Relaxed structures: Mn

Films of Mn with (0001) faces were cut to different thicknesses. Each has the bulk's composition, and bare surfaces. The in-plane lattice was held at the bulk's, and all atoms relaxed.

Mn (P63/mmc), relaxed in LDA (GPAW):
{"group": "P6_3/mmc", "cell": {"a": 2.434, "c": 11.784}, "sites": [["Mn", "2b", 0, 0, 0.25], ["Mn", "4f", "1/3", "2/3", 0.0832]]}

Mn (P63/mmc), relaxed in vdW-DF3-opt1 (Quantum ESPRESSO):
{"group": "P6_3/mmc", "cell": {"a": 2.459, "c": 11.906}, "sites": [["Mn", "2b", 0, 0, 0.25], ["Mn", "4f", "1/3", "2/3", 0.0831]]}

The (0001) surface of Mn (P63/mmc), 4.0 Å film, relaxed in r2SCAN (our DFT code):
2
Lattice="2.4596 0 0 -1.2298 2.1301 0 0 0 14.9767" pbc="T T F"
Mn 1.23 0.71 6.596
Mn 0 1.42 8.381

The (0001) surface of Mn (P63/mmc), 4.0 Å film, relaxed in PBEsol (our DFT code):
2
Lattice="2.4542 0 0 -1.2271 2.1254 0 0 0 14.9767" pbc="T T F"
Mn 1.227 0.708 6.593
Mn 0 1.417 8.384

The (0001) surface of Mn (P63/mmc), 4.0 Å film, relaxed in LDA (GPAW):
2
Lattice="2.4338 0 0 -1.2169 2.1077 0 0 0 14.9767" pbc="T T F"
Mn 1.217 0.703 6.599
Mn 0 1.405 8.378

The (0001) surface of Mn (P63/mmc), 4.0 Å film, relaxed in vdW-DF3-opt1 (Quantum ESPRESSO):
2
Lattice="2.459 0 0 -1.2295 2.1296 0 0 0 14.9767" pbc="T T F"
Mn 1.23 0.71 6.593
Mn 0 1.42 8.383

The (0001) surface of Mn (P63/mmc), 5.9 Å film, relaxed in r2SCAN (our DFT code):
3
Lattice="2.4596 0 0 -1.2298 2.1301 0 0 0 16.9603" pbc="T T F"
Mn 1.23 0.71 6.549
Mn 0 1.42 8.479
Mn 0 0 10.409

The (0001) surface of Mn (P63/mmc), 5.9 Å film, relaxed in PBEsol (our DFT code):
3
Lattice="2.4542 0 0 -1.2271 2.1254 0 0 0 16.9603" pbc="T T F"
Mn 1.227 0.708 6.556
Mn 0 1.417 8.479
Mn 0 0 10.402

The (0001) surface of Mn (P63/mmc), 5.9 Å film, relaxed in LDA (GPAW):
3
Lattice="2.4338 0 0 -1.2169 2.1077 0 0 0 16.9603" pbc="T T F"
Mn 1.217 0.703 6.571
Mn 0 1.405 8.479
Mn 0 0 10.387

The (0001) surface of Mn (P63/mmc), 5.9 Å film, relaxed in vdW-DF3-opt1 (Quantum ESPRESSO):
3
Lattice="2.459 0 0 -1.2295 2.1296 0 0 0 16.9603" pbc="T T F"
Mn 1.23 0.71 6.55
Mn 0 1.42 8.479
Mn 0 0 10.408

The (0001) surface of Mn (P63/mmc), 9.9 Å film, relaxed in r2SCAN (our DFT code):
5
Lattice="2.4596 0 0 -1.2298 2.1301 0 0 0 20.9206" pbc="T T F"
Mn 1.23 0.71 6.547
Mn 0 1.42 8.428
Mn 0 0 10.46
Mn 0 1.42 12.492
Mn 1.23 0.71 14.373

The (0001) surface of Mn (P63/mmc), 9.9 Å film, relaxed in LDA (GPAW):
5
Lattice="2.4338 0 0 -1.2169 2.1077 0 0 0 20.9206" pbc="T T F"
Mn 1.217 0.703 6.597
Mn 0 1.405 8.463
Mn 0 0 10.46
Mn 0 1.405 12.458
Mn 1.217 0.703 14.324

The (0001) surface of Mn (P63/mmc), 9.9 Å film, relaxed in vdW-DF3-opt1 (Quantum ESPRESSO):
5
Lattice="2.459 0 0 -1.2295 2.1296 0 0 0 20.9206" pbc="T T F"
Mn 1.23 0.71 6.552
Mn 0 1.42 8.439
Mn 0 0 10.46
Mn 0 1.42 12.481
Mn 1.23 0.71 14.368

The (0001) surface of Mn (P63/mmc), 15.9 Å film, relaxed in r2SCAN (our DFT code):
8
Lattice="2.4596 0 0 -1.2298 2.1301 0 0 0 26.8645" pbc="T T F"
Mn 1.23 0.71 6.551
Mn 0 1.42 8.416
Mn 0 0 10.467
Mn 0 1.42 12.432
Mn 1.23 0.71 14.433
Mn 0 0 16.398
Mn 1.23 0.71 18.448
Mn 0 1.42 20.314

The (0001) surface of Mn (P63/mmc), 15.9 Å film, relaxed in PBEsol (our DFT code):
8
Lattice="2.4542 0 0 -1.2271 2.1254 0 0 0 26.8645" pbc="T T F"
Mn 1.227 0.708 6.573
Mn 0 1.417 8.44
Mn 0 0 10.477
Mn 0 1.417 12.434
Mn 1.227 0.708 14.431
Mn 0 0 16.388
Mn 1.227 0.708 18.424
Mn 0 1.417 20.291

The (0001) surface of Mn (P63/mmc), 15.9 Å film, relaxed in LDA (GPAW):
8
Lattice="2.4338 0 0 -1.2169 2.1077 0 0 0 26.8645" pbc="T T F"
Mn 1.217 0.703 6.627
Mn 0 1.405 8.48
Mn 0 0 10.501
Mn 0 1.405 12.438
Mn 1.217 0.703 14.426
Mn 0 0 16.364
Mn 1.217 0.703 18.384
Mn 0 1.405 20.238

The (0001) surface of Mn (P63/mmc), 15.9 Å film, relaxed in vdW-DF3-opt1 (Quantum ESPRESSO):
8
Lattice="2.459 0 0 -1.2295 2.1296 0 0 0 26.8645" pbc="T T F"
Mn 1.23 0.71 6.554
Mn 0 1.42 8.423
Mn 0 0 10.471
Mn 0 1.42 12.427
Mn 1.23 0.71 14.437
Mn 0 0 16.393
Mn 1.23 0.71 18.441
Mn 0 1.42 20.311
